Relaxed structures: VSe2

In VSe2, every Se atom was replaced by S or Te. Each began in the structure of VSe2, and the atoms and the lattice relaxed within its symmetry.

VSe2 (P-3m1), spin-polarized, relaxed in LDA (Quantum ESPRESSO):
{"group": "P-3m1", "cell": {"a": 3.253, "c": 5.93}, "sites": [["Se", "2d", "1/3", "2/3", 0.2623], ["V", "1a", 0, 0, 0]]}

VTe2 (P-3m1), spin-polarized, relaxed in PBE+D3(BJ) (VASP):
{"group": "P-3m1", "cell": {"a": 3.574, "c": 6.351}, "sites": [["Te", "2d", "1/3", "2/3", 0.2681], ["V", "1a", 0, 0, 0]]}

VTe2 (P-3m1), spin-polarized, relaxed in LDA (Quantum ESPRESSO) (doubtful):
{"group": "P-3m1", "cell": {"a": 3.542, "c": 6.328}, "sites": [["Te", "2d", "1/3", "2/3", 0.2653], ["V", "1a", 0, 0, 0]]}

VS2 (P-3m1), held on the lattice of VSe2, spin-polarized, relaxed in PBE+D3(BJ) (VASP):
{"group": "P-3m1", "cell": {"a": 3.295, "c": 5.987}, "sites": [["S", "2d", "1/3", "2/3", 0.2377], ["V", "1a", 0, 0, 0]]}

VS2 (P-3m1), held on the lattice of VSe2, spin-polarized, relaxed in LDA (Quantum ESPRESSO) (doubtful):
{"group": "P-3m1", "cell": {"a": 3.253, "c": 5.93}, "sites": [["S", "2d", "1/3", "2/3", 0.2378], ["V", "1a", 0, 0, 0]]}
